Relaxed structures: NdIrP

In NdIrP, every P atom was replaced by As or Sb. Each began in the structure of NdIrP, and the atoms and the lattice relaxed within its symmetry.

NdIrP (I41md), spin-polarized, relaxed in PBEsol (VASP):
{"group": "I4_1md", "cell": {"a": 4.013, "c": 14.18}, "sites": [["Ir", "4a", 0, 0, 0.5875], ["Nd", "4a", 0, 0, 0], ["P", "4a", 0, 0, 0.4223]]}

NdIrP (I41md), spin-polarized, relaxed in r2SCAN (VASP):
{"group": "I4_1md", "cell": {"a": 4.079, "c": 14.227}, "sites": [["Ir", "4a", 0, 0, 0.5879], ["Nd", "4a", 0, 0, 0.0001], ["P", "4a", 0, 0, 0.4218]]}

NdIrAs (I41md), held on the lattice of NdIrP, spin-polarized, relaxed in PBEsol (VASP):
{"group": "I4_1md", "cell": {"a": 4.013, "c": 14.178}, "sites": [["As", "4a", 0, 0, 0.4219], ["Ir", "4a", 0, 0, 0.587], ["Nd", "4a", 0, 0, 0.0009]]}

NdIrAs (I41md), held on the lattice of NdIrP, spin-polarized, relaxed in r2SCAN (VASP):
{"group": "I4_1md", "cell": {"a": 4.084, "c": 14.206}, "sites": [["As", "4a", 0, 0, 0.4216], ["Ir", "4a", 0, 0, 0.5882], ["Nd", "4a", 0, 0, 0.9999]]}
